Relaxed structures: GaAl3N4

One point defect at a time was put into strained GaAl3N4: Ga-on-Al antisite (site 1 of 3); Ga vacancy; Ga interstitial. The perfect cell has 32 atoms. Its lattice was held, and the atoms relaxed.

A neutral Ga-on-Al antisite (site 1 of 3) in GaAl3N4 (P3m1), under +3% of biaxial strain in the (0001) plane, 32-atom cell, relaxed in PBEsol (VASP):
{"group": "P3m1", "cell": {"a": 6.447, "c": 9.904}, "sites": [["Al", "1b", "1/3", "2/3", 0.7438], ["Al", "1c", "2/3", "1/3", 0.4977], ["Al", "3d", 0.1661, 0.3323, 0.4988], ["Al", "3d", 0.3336, 0.1668, 0.2511], ["Al", "3d", 0.3337, 0.1668, 0.7442], ["Ga", "1b", "1/3", "2/3", 0.2514], ["Ga", "1c", "2/3", "1/3", 0.9982], ["Ga", "3d", 0.1665, 0.333, 0.9972], ["N", "1b", "1/3", "2/3", 0.449], ["N", "1b", "1/3", "2/3", 0.9368], ["N", "1c", "2/3", "1/3", 0.198], ["N", "1c", "2/3", "1/3", 0.6898], ["N", "3d", 0.1635, 0.3269, 0.196], ["N", "3d", 0.1664, 0.3327, 0.6907], ["N", "3d", 0.3332, 0.1666, 0.4437], ["N", "3d", 0.3339, 0.167, 0.9366]]}

A neutral Ga vacancy in GaAl3N4 (P3m1), under +3% of biaxial strain in the (0001) plane, 32-atom cell, spin-polarized, relaxed in PBEsol (VASP):
{"group": "P3m1", "cell": {"a": 6.447, "c": 9.904}, "sites": [["Al", "1a", 0, 0, 0.4968], ["Al", "1c", "2/3", "1/3", 0.2524], ["Al", "1c", "2/3", "1/3", 0.7421], ["Al", "3d", 0.1675, 0.3349, 0.7434], ["Al", "3d", 0.1679, 0.3357, 0.2494], ["Al", "3d", 0.5006, 0.0012, 0.4965], ["Ga", "3d", 0.5024, 0.0048, 0.0011], ["N", "1a", 0, 0, 0.2175], ["N", "1a", 0, 0, 0.6914], ["N", "1c", "2/3", "1/3", 0.443], ["N", "1c", "2/3", "1/3", 0.9365], ["N", "3d", 0.1668, 0.3337, 0.4435], ["N", "3d", 0.1841, 0.3681, 0.9334], ["N", "3d", 0.5007, 0.0013, 0.1993], ["N", "3d", 0.5008, 0.0016, 0.6874]]}

A neutral Ga interstitial in GaAl3N4 (P3m1), under +3% of biaxial strain in the (0001) plane, 32-atom cell, relaxed in PBEsol (VASP):
33
Lattice="6.4474 0 0 -3.2237 5.5836 0 0 0 9.9035" pbc="T T T"
Ga 2.541 5.177 0.977
N 0.026 1.942 2.038
N 3.269 1.875 1.982
N -1.518 4.617 2.038
Al 1.638 0.934 2.458
Al 0.05 3.739 2.634
Al 4.843 1.07 2.706
Al 3.359 3.64 2.706
N 1.674 4.677 2.676
N 1.63 0.929 4.35
N 4.85 1.007 4.571
N -0.016 3.701 4.551
N 3.308 3.678 4.571
Al 1.638 4.656 4.79
Al 3.194 1.832 4.971
Al 0.061 1.855 4.95
Al -1.576 4.691 4.95
N 0.05 1.811 6.805
N 3.169 1.818 6.799
N -1.62 4.703 6.805
N 1.594 4.63 6.863
Al 4.829 0.988 7.192
Al -0.097 3.654 7.187
Al 3.281 3.67 7.192
Al 1.619 0.923 7.405
Ga 1.484 4.567 9.034
N 4.797 1.035 9.062
N -0.151 3.623 9.111
N 3.306 3.619 9.062
N 1.648 0.939 9.302
Ga 3.259 1.869 9.837
Ga -0.014 1.842 9.851
Ga -1.625 4.632 9.851
